Crystal record: Cu2HgSiS2TeSe (P1)

This crystal was derived from Cu2HgSiS2Se2 (C2) by replacing 50% of the Se by Te in an ordered pattern.

Method
HSE06: hybrid DFT (VASP), gave the structure
r2SCAN: meta-GGA DFT (VASP), relaxed for itself
PET-OMAD-S: machine-learned potential, relaxed for itself

Computing times, on virtual CPUs of a shared Intel Xeon server
Method | k-points | One run
HSE06 (VASP) | 3×3×3 | not given
r2SCAN (VASP) | 5×5×5 | not given
rSCAN (GPAW) | 5×5×5 | 4.5 min on 8 CPUs
r2SCANh (VASP) | 3×3×3 | not given
PET-OMAD-S | n/a | under 1 s on 1 CPU
One run is the wall time to compute the 8-atom cell from scratch, at fixed geometry with those k-points, plus any analysis of its bands, orbitals and charges, which differs between methods. Semilocal runs correct the energies, forces and stresses of HSE06 (VASP) for a coarse k-mesh, and a single run's time leaves them out.

Spin-orbit coupling is left out of the properties listed below, though the crystal holds Hg and Te. The formation energy's elemental references include the S8 molecule. The HSE06 k-mesh is coarse, which can put its gap about 0.05 eV off.

Properties
Property | HSE06 | r2SCAN | PET-OMAD-S
Band gap (eV) | 1.18 | 0.41 | n/a
Formation energy (eV/atom) | −0.399 | −0.354 | −0.293
Volume per atom (Å³) | 22.33 | 22.09 | 21.48
Bulk modulus (GPa) | n/a | n/a | 67
Harmonic-mean electron mass (m_e) | 0.155 | 0.112 | n/a
Harmonic-mean hole mass (m_e) | n/a | 0.23 | n/a

In HSE06 the gap is direct.

Stability
At 0 K, PET-OMAD-S finds no imaginary vibration in a supercell of 64 atoms.

Structure
data_Cu2HgSiS2TeSe
_symmetry_space_group_name_H-M 'P1'
_symmetry_Int_Tables_number 1
_cell_length_a 5.714
_cell_length_b 5.724
_cell_length_c 6.721
_cell_angle_alpha 65.89
_cell_angle_beta 65.27
_cell_angle_gamma 89.55
loop_
_atom_site_label
_atom_site_fract_x
_atom_site_fract_y
_atom_site_fract_z
Si1 0.9655 0.4847 0.0144
S1 0.6483 0.5938 0.2524
S2 0.8942 0.3959 0.7606
Cu1 0.7739 0.7142 0.4913
Cu2 0.2486 0.2988 0.4905
Se1 0.0766 0.1472 0.2714
Te1 0.3535 0.8552 0.7223
Hg1 0.4996 0.0101 0.997